Crystal record: InSb2Se4 (C2/m)

This crystal was derived from InSb2Te4 (R-3m) by replacing Te by Se, then rearranging the In and Sb atoms into a pattern of space group C2/m.

How was it computed?
The geometry is from rev-vdW-DF2 (VASP, 450 eV cutoff) under symmetry constraints.

Computing times, on virtual CPUs of a shared Intel Xeon server
Method | k-points | One run
rev-vdW-DF2 (VASP) | 7×4×7 | 3.6 min on 8 CPUs
OFR2 (VASP) | 7×4×7 | 4 min on 6 CPUs
r2SCAN+D3(BJ) (VASP) | 7×4×7 | 3.6 min on 16 CPUs
One run is the wall time to compute the 14-atom cell from scratch, at fixed geometry with those k-points, plus any analysis of its bands, orbitals and charges, which differs between methods.

The density of states is a broadened average over interpolated bands, and can be 20% or more from the value at the Fermi level itself.

Where are the atoms?
The crystal is monoclinic (C2/m). Its primitive cell in POSCAR format:
InSb2Se4
1.0
-4.1082 0 0
0 -7.0626 0.1165
2.0541 1.0442 12.9039
Sb In Se
4 2 8
Direct
0 0 0
0.5 0.5 0
0.6464 0.2194 0.2928
0.3536 0.7806 0.7072
0.1416 0.7126 0.2833
0.8584 0.2874 0.7167
0.2023 0.0683 0.4045
0.6991 0.5569 0.3982
0.3009 0.4431 0.6018
0.7977 0.9317 0.5955
0.4338 0.1541 0.8675
0.9349 0.6468 0.8698
0.0651 0.3532 0.1302
0.5662 0.8459 0.1325

What is known of its stability?
In rev-vdW-DF2 another ordering, of space group C2/m, lies 4 meV/atom lower.

What does the calculation predict?
Formation energy (eV/atom): rev-vdW-DF2 gives −0.302
Volume per atom (Å³): rev-vdW-DF2 gives 26.78
Density of states within 0.4 eV of E_F (states/eV per atom): rev-vdW-DF2 gives 0.32

It has no band gap in rev-vdW-DF2, and the states at the Fermi level are mainly Se p and In s.